Relaxed structures: Si5CSn4

Biaxial strain was applied to Si5CSn4 in the (11-20) plane. Positive strain is tensile. Indices refer to the conventional cell of the ordered crystal (R3m). The atoms and the rest of the lattice relaxed, so that the only stress is the imposed one.

Si5CSn4 (R3m), relaxed in PBEsol (VASP):
{"group": "R3m", "cell": {"a": 4.023, "c": 49.803}, "sites": [["C", "3a", 0, 0, 0.4523], ["Si", "3a", 0, 0, 0.0547], ["Si", "3a", 0, 0, 0.2445], ["Si", "3a", 0, 0, 0.6499], ["Si", "3a", 0, 0, 0.8499], ["Si", "3a", 0, 0, 0.8969], ["Sn", "3a", 0, 0, 0.107], ["Sn", "3a", 0, 0, 0.2967], ["Sn", "3a", 0, 0, 0.4965], ["Sn", "3a", 0, 0, 0.7016]]}

Si5CSn4 (R3m), -1% biaxial strain in the (11-20) plane, relaxed in r2SCAN (VASP):
{"group": "Cm", "cell": {"a": 6.927, "b": 4.064, "c": 16.616, "beta": 97.99}, "sites": [["C", "2a", 0.048, 0.5, 0.6432], ["Si", "2a", 0.1034, 0, 0.3089], ["Si", "2a", 0.1484, 0, 0.4504], ["Si", "2a", 0.2549, 0.5, 0.2664], ["Si", "2a", 0.3491, 0, 0.0509], ["Si", "2a", 0.4453, 0.5, 0.8368], ["Sn", "2a", 0.0036, 0.5, 0.5094], ["Sn", "2a", 0.204, 0.5, 0.1093], ["Sn", "2a", 0.3, 0, 0.8949], ["Sn", "2a", 0.3933, 0.5, 0.6799]]}

Si5CSn4 (R3m), -1% biaxial strain in the (11-20) plane, relaxed in PBEsol (VASP):
{"group": "Cm", "cell": {"a": 6.898, "b": 4.051, "c": 16.595, "beta": 97.96}, "sites": [["C", "2a", 0.048, 0.5, 0.6436], ["Si", "2a", 0.1035, 0, 0.3088], ["Si", "2a", 0.1481, 0, 0.4504], ["Si", "2a", 0.2547, 0.5, 0.2666], ["Si", "2a", 0.3487, 0, 0.0506], ["Si", "2a", 0.4451, 0.5, 0.836], ["Sn", "2a", 0.0039, 0.5, 0.5103], ["Sn", "2a", 0.2042, 0.5, 0.1098], ["Sn", "2a", 0.3005, 0, 0.8949], ["Sn", "2a", 0.3933, 0.5, 0.679]]}

Si5CSn4 (R3m), -0.5% biaxial strain in the (11-20) plane, relaxed in r2SCAN (VASP):
{"group": "Cm", "cell": {"a": 6.962, "b": 4.051, "c": 16.7, "beta": 97.99}, "sites": [["C", "2a", 0.0478, 0.5, 0.6429], ["Si", "2a", 0.1032, 0, 0.3091], ["Si", "2a", 0.1493, 0, 0.4503], ["Si", "2a", 0.2551, 0.5, 0.2663], ["Si", "2a", 0.3497, 0, 0.0508], ["Si", "2a", 0.4454, 0.5, 0.8367], ["Sn", "2a", 0.0034, 0.5, 0.5095], ["Sn", "2a", 0.2036, 0.5, 0.1094], ["Sn", "2a", 0.2991, 0, 0.895], ["Sn", "2a", 0.3933, 0.5, 0.6799]]}

Si5CSn4 (R3m), -0.5% biaxial strain in the (11-20) plane, relaxed in PBEsol (VASP):
{"group": "Cm", "cell": {"a": 6.933, "b": 4.037, "c": 16.679, "beta": 97.96}, "sites": [["C", "2a", 0.0478, 0.5, 0.6433], ["Si", "2a", 0.1033, 0, 0.3091], ["Si", "2a", 0.1492, 0, 0.4503], ["Si", "2a", 0.2551, 0.5, 0.2665], ["Si", "2a", 0.3495, 0, 0.0505], ["Si", "2a", 0.4451, 0.5, 0.8359], ["Sn", "2a", 0.0038, 0.5, 0.5104], ["Sn", "2a", 0.2038, 0.5, 0.1099], ["Sn", "2a", 0.2994, 0, 0.895], ["Sn", "2a", 0.3931, 0.5, 0.679]]}

Si5CSn4 (R3m), +0.5% biaxial strain in the (11-20) plane, relaxed in r2SCAN (VASP):
{"group": "Cm", "cell": {"a": 7.032, "b": 4.028, "c": 16.867, "beta": 97.99}, "sites": [["C", "2a", 0.4527, 0, 0.3577], ["Si", "2a", 0.0542, 0, 0.1634], ["Si", "2a", 0.1493, 0.5, 0.9493], ["Si", "2a", 0.2444, 0, 0.7338], ["Si", "2a", 0.3491, 0.5, 0.5498], ["Si", "2a", 0.397, 0.5, 0.6904], ["Sn", "2a", 0.1066, 0, 0.3201], ["Sn", "2a", 0.2023, 0.5, 0.1048], ["Sn", "2a", 0.2973, 0, 0.8904], ["Sn", "2a", 0.497, 0, 0.4903]]}

Si5CSn4 (R3m), +0.5% biaxial strain in the (11-20) plane, relaxed in PBEsol (VASP):
{"group": "Cm", "cell": {"a": 7.002, "b": 4.009, "c": 16.846, "beta": 97.96}, "sites": [["C", "2a", 0.4525, 0, 0.3572], ["Si", "2a", 0.0546, 0, 0.1643], ["Si", "2a", 0.1492, 0.5, 0.9497], ["Si", "2a", 0.2442, 0, 0.7336], ["Si", "2a", 0.3489, 0.5, 0.5498], ["Si", "2a", 0.3971, 0.5, 0.6905], ["Sn", "2a", 0.107, 0, 0.321], ["Sn", "2a", 0.2026, 0.5, 0.1048], ["Sn", "2a", 0.2971, 0, 0.8899], ["Sn", "2a", 0.4967, 0, 0.4893]]}

Si5CSn4 (R3m), +1% biaxial strain in the (11-20) plane, relaxed in r2SCAN (VASP):
{"group": "Cm", "cell": {"a": 7.067, "b": 4.017, "c": 16.951, "beta": 97.99}, "sites": [["C", "2a", 0.4531, 0, 0.3579], ["Si", "2a", 0.0539, 0, 0.1635], ["Si", "2a", 0.1488, 0.5, 0.9493], ["Si", "2a", 0.2442, 0, 0.7338], ["Si", "2a", 0.3485, 0.5, 0.5498], ["Si", "2a", 0.3972, 0.5, 0.6902], ["Sn", "2a", 0.1065, 0, 0.3201], ["Sn", "2a", 0.2029, 0.5, 0.1047], ["Sn", "2a", 0.2978, 0, 0.8903], ["Sn", "2a", 0.4973, 0, 0.4902]]}

Si5CSn4 (R3m), +1% biaxial strain in the (11-20) plane, relaxed in PBEsol (VASP):
{"group": "Cm", "cell": {"a": 7.037, "b": 3.995, "c": 16.93, "beta": 97.96}, "sites": [["C", "2a", 0.4528, 0, 0.3575], ["Si", "2a", 0.0543, 0, 0.1645], ["Si", "2a", 0.1486, 0.5, 0.9497], ["Si", "2a", 0.244, 0, 0.7337], ["Si", "2a", 0.348, 0.5, 0.5498], ["Si", "2a", 0.3973, 0.5, 0.6902], ["Sn", "2a", 0.1071, 0, 0.321], ["Sn", "2a", 0.2034, 0.5, 0.1046], ["Sn", "2a", 0.2975, 0, 0.8897], ["Sn", "2a", 0.497, 0, 0.4892]]}

Si5CSn4 (R3m), +1% biaxial strain in the (11-20) plane, other dimensions held, relaxed in r2SCAN (VASP):
{"group": "Cm", "cell": {"a": 7.067, "b": 4.04, "c": 16.951, "beta": 97.99}, "sites": [["C", "2a", 0.453, 0, 0.358], ["Si", "2a", 0.0539, 0, 0.1633], ["Si", "2a", 0.1491, 0.5, 0.9492], ["Si", "2a", 0.2444, 0, 0.7338], ["Si", "2a", 0.349, 0.5, 0.5497], ["Si", "2a", 0.3971, 0.5, 0.6902], ["Sn", "2a", 0.1066, 0, 0.3201], ["Sn", "2a", 0.2023, 0.5, 0.1048], ["Sn", "2a", 0.2974, 0, 0.8904], ["Sn", "2a", 0.4972, 0, 0.4904]]}

Si5CSn4 (R3m), +1% biaxial strain in the (11-20) plane, other dimensions held, relaxed in PBEsol (VASP):
{"group": "Cm", "cell": {"a": 7.037, "b": 4.023, "c": 16.93, "beta": 97.96}, "sites": [["C", "2a", 0.4527, 0, 0.3575], ["Si", "2a", 0.0544, 0, 0.1642], ["Si", "2a", 0.149, 0.5, 0.9496], ["Si", "2a", 0.2443, 0, 0.7337], ["Si", "2a", 0.3489, 0.5, 0.5497], ["Si", "2a", 0.3971, 0.5, 0.6902], ["Sn", "2a", 0.107, 0, 0.321], ["Sn", "2a", 0.2026, 0.5, 0.1048], ["Sn", "2a", 0.2972, 0, 0.8899], ["Sn", "2a", 0.4969, 0, 0.4894]]}
